Relaxed structures: Ca8Pd5AuZn2

The Pd and Au atoms of Ca8Pd5AuZn2 were arranged in different patterns on the sites that they share. All patterns used one cell of 16 atoms with 6 of these sites, and the atoms and the lattice relaxed.

Ca8Pd5AuZn2 (Fmm2), Fmm2 order with 33% unlike pairs, relaxed in r2SCAN:
{"group": "Fmm2", "cell": {"a": 8.141, "b": 8.772, "c": 21.797}, "sites": [["Au", "4a", 0, 0, 0.968], ["Ca", "4a", 0, 0, 0.1061], ["Ca", "4a", 0, 0, 0.604], ["Ca", "8b", 0.25, 0.25, 0.4979], ["Ca", "8c", 0, 0.2486, 0.751], ["Ca", "8d", 0.2472, 0, 0.3614], ["Pd", "4a", 0, 0, 0.4674], ["Pd", "8b", 0.25, 0.25, 0.1484], ["Pd", "8c", 0, 0.2492, 0.3899], ["Zn", "8d", 0.2491, 0, 0.2094]]}

Ca8Pd5AuZn2 (Fmm2), Fmm2 order with 33% unlike pairs, relaxed in PBEsol:
{"group": "Fmm2", "cell": {"a": 7.999, "b": 8.743, "c": 21.572}, "sites": [["Au", "4a", 0, 0, 0.9677], ["Ca", "4a", 0, 0, 0.1059], ["Ca", "4a", 0, 0, 0.6036], ["Ca", "8b", 0.25, 0.25, 0.498], ["Ca", "8c", 0, 0.2487, 0.7511], ["Ca", "8d", 0.2472, 0, 0.3614], ["Pd", "4a", 0, 0, 0.4671], ["Pd", "8b", 0.25, 0.25, 0.1482], ["Pd", "8c", 0, 0.2493, 0.39], ["Zn", "8d", 0.2496, 0, 0.2098]]}

Ca8Pd5AuZn2 (Fmm2), Fmm2 order with 50% unlike pairs, relaxed in r2SCAN:
{"group": "Fmm2", "cell": {"a": 8.124, "b": 8.789, "c": 21.802}, "sites": [["Au", "4a", 0, 0, 0.6444], ["Ca", "4a", 0, 0, 0.4945], ["Ca", "4a", 0, 0, 0.9955], ["Ca", "8b", 0.25, 0.25, 0.1012], ["Ca", "8c", 0, 0.2493, 0.8624], ["Ca", "8d", 0.2492, 0, 0.2523], ["Pd", "4a", 0, 0, 0.1475], ["Pd", "8b", 0.25, 0.25, 0.4662], ["Pd", "8d", 0.2498, 0, 0.3893], ["Zn", "8c", 0, 0.2463, 0.2083]]}

Ca8Pd5AuZn2 (Fmm2), Fmm2 order with 50% unlike pairs, relaxed in PBEsol:
{"group": "Fmm2", "cell": {"a": 8.001, "b": 8.752, "c": 21.552}, "sites": [["Au", "4a", 0, 0, 0.6442], ["Ca", "4a", 0, 0, 0.4945], ["Ca", "4a", 0, 0, 0.9958], ["Ca", "8b", 0.25, 0.25, 0.101], ["Ca", "8c", 0, 0.2493, 0.8622], ["Ca", "8d", 0.2491, 0, 0.2524], ["Pd", "4a", 0, 0, 0.1471], ["Pd", "8b", 0.25, 0.25, 0.4658], ["Pd", "8d", 0.2498, 0, 0.3894], ["Zn", "8c", 0, 0.2464, 0.2089]]}

Ca8Pd5AuZn2 (Fmm2), Fmm2 order with 17% unlike pairs, relaxed in r2SCAN:
{"group": "Fmm2", "cell": {"a": 8.134, "b": 8.795, "c": 21.759}, "sites": [["Au", "4a", 0, 0, 0.1385], ["Ca", "4a", 0, 0, 0.4998], ["Ca", "4a", 0, 0, 0.9974], ["Ca", "8b", 0.25, 0.25, 0.1113], ["Ca", "8c", 0, 0.2474, 0.3527], ["Ca", "8d", 0.2475, 0, 0.7477], ["Pd", "4a", 0, 0, 0.6396], ["Pd", "8c", 0, 0.2494, 0.7167], ["Pd", "8d", 0.2483, 0, 0.8969], ["Zn", "8b", 0.25, 0.25, 0.4577]]}

Ca8Pd5AuZn2 (Fmm2), Fmm2 order with 17% unlike pairs, relaxed in PBEsol:
{"group": "Fmm2", "cell": {"a": 7.996, "b": 8.763, "c": 21.536}, "sites": [["Au", "4a", 0, 0, 0.1387], ["Ca", "4a", 0, 0, 0.4999], ["Ca", "4a", 0, 0, 0.9976], ["Ca", "8b", 0.25, 0.25, 0.1113], ["Ca", "8c", 0, 0.2476, 0.3524], ["Ca", "8d", 0.2474, 0, 0.7478], ["Pd", "4a", 0, 0, 0.6397], ["Pd", "8c", 0, 0.2494, 0.7165], ["Pd", "8d", 0.2484, 0, 0.8966], ["Zn", "8b", 0.25, 0.25, 0.4581]]}
